Crystal record: Zn2SiAs3 (Cm)

This crystal was modelled from Zn2SnAs3 (Cc) by rearranging the Zn and Sn atoms into a pattern of space group Imm2, then replacing Sn by Si.

Method
The geometry is from r2SCAN (VASP, 500 eV cutoff) under symmetry constraints. Values from PBEsol (VASP) and the machine-learned potential MACE-MPA-0 follow a separate relaxation.

Computing times, on virtual CPUs of a shared Intel Xeon server
Method | k-points | One run
r2SCAN (VASP) | 7×7×11 | 4.9 min on 8 CPUs
PBEsol (VASP) | 7×7×11 | 4.3 min on 1 CPU
MVS (VASP) | 7×7×11 | 12 min on 2 CPUs
HSE06 (VASP) | 6×6×10 | 18 min on 16 CPUs
MACE-MPA-0 | n/a | under 1 s on 1 CPU
One run is the wall time to compute the 6-atom cell from scratch, at fixed geometry with those k-points, plus any analysis of its bands, orbitals and charges, which differs between methods. HSE06 (VASP) takes its exact exchange from every second k-point along each axis.

To within 0.02 Å, the relaxed crystal has the higher symmetry Imm2. In a test of crystals so near a higher symmetry, about one in twenty had stopped over 1 meV per atom short of its minimum. The density of states is a broadened average over interpolated bands, and can be 20% or more from the value at the Fermi level itself.

Structure
The crystal is monoclinic (Cm). Its primitive cell in extended XYZ format, in Å:
6
Lattice="-1.394 -6.0192 3.1814 -1.3814 6.0126 3.1993 -2.0833 0.0066 -2.9469" pbc="T T T"
Zn -3.415 -5.005 0.195
Zn -3.411 -1.044 0.201
Si -3.416 2.992 0.213
As -2.364 1.033 -0.535
As -3.753 -1.069 2.652
As -3.609 2.988 2.559

Stability
At 0 K, MACE-MPA-0 finds no imaginary vibration in a supercell of 48 atoms.

Properties
Property | r2SCAN | PBEsol | MACE-MPA-0
Formation energy (eV/atom) | −0.207 | −0.095 | −0.139
Volume per atom (Å³) | 21.53 | 21.32 | 22.75
Bulk modulus (GPa) | n/a | n/a | 53
Density of states at E_F (states/eV per atom) | 0.18 | 0.18 | n/a

It has no band gap in r2SCAN, and the states at the Fermi level are mainly As p. It has none in HSE06 either.